Relaxed structures: Nb2SC

In Nb2SC, every Nb atom was replaced by Ti, Zr, Hf or Ta. Each began in the structure of Nb2SC, and the atoms and the lattice relaxed within its symmetry.

Ti2SC (P63/mmc), relaxed in r2SCAN (VASP):
{"group": "P6_3/mmc", "cell": {"a": 3.205, "c": 11.236}, "sites": [["C", "2a", 0, 0, 0], ["S", "2d", "1/3", "2/3", 0.75], ["Ti", "4f", "1/3", "2/3", 0.0991]]}

Zr2SC (P63/mmc), relaxed in r2SCAN (VASP):
{"group": "P6_3/mmc", "cell": {"a": 3.427, "c": 12.2}, "sites": [["C", "2a", 0, 0, 0], ["S", "2d", "1/3", "2/3", 0.75], ["Zr", "4f", "1/3", "2/3", 0.1004]]}

Zr2SC (P63/mmc), relaxed in PBEsol (VASP):
{"group": "P6_3/mmc", "cell": {"a": 3.388, "c": 12.113}, "sites": [["C", "2a", 0, 0, 0], ["S", "2d", "1/3", "2/3", 0.75], ["Zr", "4f", "1/3", "2/3", 0.1012]]}

Ta2SC (P63/mmc), relaxed in PBEsol (VASP):
{"group": "P6_3/mmc", "cell": {"a": 3.26, "c": 11.583}, "sites": [["C", "2a", 0, 0, 0], ["S", "2d", "1/3", "2/3", 0.75], ["Ta", "4f", "1/3", "2/3", 0.0953]]}

Zr2SC (P63/mmc), held on the lattice of Nb2SC, relaxed in r2SCAN (VASP):
{"group": "P6_3/mmc", "cell": {"a": 3.325, "c": 11.529}, "sites": [["C", "2a", 0, 0, 0], ["S", "2d", "1/3", "2/3", 0.75], ["Zr", "4f", "1/3", "2/3", 0.1026]]}

Zr2SC (P63/mmc), held on the lattice of Nb2SC, relaxed in PBEsol (VASP):
{"group": "P6_3/mmc", "cell": {"a": 3.265, "c": 11.572}, "sites": [["C", "2a", 0, 0, 0], ["S", "2d", "1/3", "2/3", 0.75], ["Zr", "4f", "1/3", "2/3", 0.1033]]}
